Relaxed structures: CuCoSnS4

In CuCoSnS4, every S atom was replaced by Se or Te. Each began in the structure of CuCoSnS4, and the atoms and the lattice relaxed within its symmetry.

CuCoSnS4 (Imma), relaxed in PBEsol (our DFT code):
{"group": "Imma", "cell": {"a": 6.949, "b": 7.039, "c": 9.929}, "sites": [["Co", "4c", 0.25, 0.25, 0.25], ["Cu", "4e", 0, 0.25, 0.6307], ["S", "8h", 0, 0.034, 0.2534], ["S", "8i", 0.242, 0.25, 0.4777], ["Sn", "4a", 0, 0, 0]]}

CuCoSnS4 (Imma), relaxed in BEEF-vdW (VASP):
{"group": "Imma", "cell": {"a": 7.087, "b": 7.228, "c": 10.128}, "sites": [["Co", "4c", 0.25, 0.25, 0.25], ["Cu", "4e", 0, 0.25, 0.6329], ["S", "8h", 0, 0.0341, 0.2515], ["S", "8i", 0.2457, 0.25, 0.479], ["Sn", "4a", 0, 0, 0]]}

CuCoSnS4 (Imma), relaxed in r2SCAN+rVV10 (our DFT code):
{"group": "Imma", "cell": {"a": 6.972, "b": 7.106, "c": 9.951}, "sites": [["Co", "4d", 0.25, 0.25, 0.75], ["Cu", "4e", 0, 0.25, 0.3671], ["S", "8h", 0, 0.0315, 0.7478], ["S", "8i", 0.2445, 0.25, 0.5194], ["Sn", "4a", 0, 0, 0]]}

CuCoSnSe4 (Imma), relaxed in PBEsol (our DFT code):
{"group": "Imma", "cell": {"a": 7.341, "b": 7.4, "c": 10.483}, "sites": [["Co", "4c", 0.25, 0.25, 0.25], ["Cu", "4e", 0, 0.25, 0.631], ["Se", "8h", 0, 0.0337, 0.2535], ["Se", "8i", 0.2406, 0.25, 0.4775], ["Sn", "4a", 0, 0, 0]]}

CuCoSnSe4 (Imma), relaxed in BEEF-vdW (VASP):
{"group": "Imma", "cell": {"a": 7.51, "b": 7.632, "c": 10.726}, "sites": [["Co", "4c", 0.25, 0.25, 0.25], ["Cu", "4e", 0, 0.25, 0.6334], ["Se", "8h", 0, 0.0344, 0.2521], ["Se", "8i", 0.244, 0.25, 0.4787], ["Sn", "4a", 0, 0, 0]]}

CuCoSnSe4 (Imma), relaxed in r2SCAN+rVV10 (our DFT code):
{"group": "Imma", "cell": {"a": 7.357, "b": 7.472, "c": 10.489}, "sites": [["Co", "4c", 0.25, 0.25, 0.25], ["Cu", "4e", 0, 0.25, 0.6332], ["Se", "8h", 0, 0.0314, 0.2526], ["Se", "8i", 0.2434, 0.25, 0.4806], ["Sn", "4a", 0, 0, 0]]}

CuCoSnTe4 (Imma), relaxed in PBEsol (our DFT code):
{"group": "Imma", "cell": {"a": 7.863, "b": 7.94, "c": 11.314}, "sites": [["Co", "4b", 0, 0, 0.5], ["Cu", "4e", 0, 0.25, 0.1219], ["Sn", "4d", 0.25, 0.25, 0.75], ["Te", "8h", 0, 0.0138, 0.2741], ["Te", "8i", 0.2177, 0.25, 0.4956]]}

CuCoSnTe4 (Imma), relaxed in BEEF-vdW (VASP):
{"group": "Imma", "cell": {"a": 8.119, "b": 8.131, "c": 11.6}, "sites": [["Co", "4c", 0.25, 0.25, 0.25], ["Cu", "4e", 0, 0.25, 0.6293], ["Sn", "4a", 0, 0, 0], ["Te", "8h", 0, 0.0334, 0.2533], ["Te", "8i", 0.2396, 0.25, 0.4765]]}

CuCoSnTe4 (Imma), relaxed in r2SCAN+rVV10 (our DFT code):
{"group": "Imma", "cell": {"a": 7.964, "b": 7.97, "c": 11.341}, "sites": [["Co", "4c", 0.25, 0.25, 0.25], ["Cu", "4e", 0, 0.25, 0.6289], ["Sn", "4a", 0, 0, 0], ["Te", "8h", 0, 0.0303, 0.2538], ["Te", "8i", 0.2399, 0.25, 0.4789]]}

CuCoSnSe4 (Imma), held on the lattice of CuCoSnS4, relaxed in r2SCAN (our DFT code):
{"group": "Imma", "cell": {"a": 7.002, "b": 7.135, "c": 9.989}, "sites": [["Co", "4d", 0.25, 0.25, 0.75], ["Cu", "4e", 0, 0.25, 0.3591], ["Se", "8h", 0, 0.0303, 0.7457], ["Se", "8i", 0.2376, 0.25, 0.5159], ["Sn", "4a", 0, 0, 0]]}

CuCoSnSe4 (Imma), held on the lattice of CuCoSnS4, relaxed in PBEsol (our DFT code):
{"group": "Imma", "cell": {"a": 6.949, "b": 7.039, "c": 9.928}, "sites": [["Co", "4c", 0.25, 0.25, 0.25], ["Cu", "4e", 0, 0.25, 0.6417], ["Se", "8h", 0, 0.0322, 0.2549], ["Se", "8i", 0.2337, 0.25, 0.4824], ["Sn", "4a", 0, 0, 0]]}

CuCoSnSe4 (Imma), held on the lattice of CuCoSnS4, relaxed in BEEF-vdW (VASP):
{"group": "Imma", "cell": {"a": 7.087, "b": 7.227, "c": 10.128}, "sites": [["Co", "4c", 0.25, 0.25, 0.25], ["Cu", "4e", 0, 0.25, 0.6434], ["Se", "8h", 0, 0.0326, 0.254], ["Se", "8i", 0.2366, 0.25, 0.4833], ["Sn", "4a", 0, 0, 0]]}

CuCoSnSe4 (Imma), held on the lattice of CuCoSnS4, relaxed in r2SCAN+rVV10 (our DFT code):
{"group": "Imma", "cell": {"a": 6.972, "b": 7.106, "c": 9.951}, "sites": [["Co", "4d", 0.25, 0.25, 0.75], ["Cu", "4e", 0, 0.25, 0.3584], ["Se", "8h", 0, 0.0303, 0.7455], ["Se", "8i", 0.2369, 0.25, 0.5156], ["Sn", "4a", 0, 0, 0]]}
